TaRhPtPd (I-4m2)

The starting structure is a calculated one from the Alexandria database (agm005181937).

r2SCAN: meta-GGA DFT, gave the structure
HSE06: hybrid DFT, relaxed for itself

Computing times, on virtual CPUs of a shared Intel Xeon server
Method | k-points | One run
r2SCAN | 13×13×13 | 2.7 min on 1 CPU
r2SCAN+SOC | 13×13×13 | 3.3 min on 6 CPUs
HSE06 | 11×11×11 | 91 s on 8 CPUs
HISS | 11×11×11 | 96 s on 8 CPUs
PBEsol+DMFT (w2dynamics) | 16×16×16 | not given
One run is the wall time to compute the 4-atom cell from scratch, at fixed geometry with those k-points, plus any analysis of its bands, orbitals and charges, which differs between methods. DMFT's k-points and times are for primitive cells, which can have fewer atoms, and one run covers its bands and all the iterations of its loop.

The plasma energy is the unscreened one, from the bands' slopes on the Fermi surface, which was sampled on a fine grid of its own, and not on the k-mesh. It is not the plasmon's energy, which is shifted by transitions between bands. Among metals that have been measured, Drude fits to optical data mostly come within 10% of such values for simple and noble metals. They are up to about 40% lower for transition metals and their compounds, and lower still for strongly correlated ones. The mean over directions is a root mean square. Spin-orbit coupling can matter with Pt and Ta: in tests on metals with 5d elements, it lowered the plasma energy by 5% typically and 17% at most. The resistivity is only the part that phonons cause in a perfect, ordered crystal, by the Boltzmann equation with harmonic phonons and no thermal expansion. In tests, half of 74 compounds measured 1.1 to 2 times r2SCAN's value, or 1.2 to 2.1 times PBEsol's, in part from their defects. A quarter measured more, carbides often several times as much, and a few about a third less than was computed. Spin-orbit coupling is left out, and can matter with Pt or Ta: in tests with Ta, W, Re, Ir and Pt, leaving it out put the resistivity 4 to 36% low. The mean over directions is the inverse of the mean conductivity, and is near a polycrystal's value. HSE06 tends to make a metal's bands too wide and its moments too large, so a GGA is often nearer to measurement.

data_TaRhPtPd
_symmetry_space_group_name_H-M 'I-4m2'
_symmetry_Int_Tables_number 119
_cell_length_a 3.949
_cell_length_b 3.949
_cell_length_c 7.746
_cell_angle_alpha 90
_cell_angle_beta 90
_cell_angle_gamma 90
loop_
_atom_site_label
_atom_site_fract_x
_atom_site_fract_y
_atom_site_fract_z
Rh1 0.5 0 0.25
Pd1 0 0 0.5
Ta1 0 0 0
Pt1 0 0.5 0.25

Method | Formation energy (eV/atom) | Volume per atom (Å³) | Resistivity from phonons at 300 K (mean over directions), in μΩ cm | Drude plasma energy (mean over directions), in eV
r2SCAN | −0.630 | 15.10 | 15.5 | 4.81
HSE06 | −0.758 | 14.98 | n/a | n/a

It has no band gap in r2SCAN. It has none in HSE06 or HISS either. Dynamical mean-field theory (PBEsol+DMFT in w2dynamics; U = 5.1 eV and J = 0.7 eV on Pd d; U = 4.5 eV and J = 0.67 eV on Rh d) describes the paramagnet at 600 K. Such results depend on U and J. The paramagnet is a Fermi liquid. It has a mass enhancement of 1.1 and no large unscreened d moment.

At 0 K, r2SCAN finds no imaginary vibration in a supercell of 500 atoms.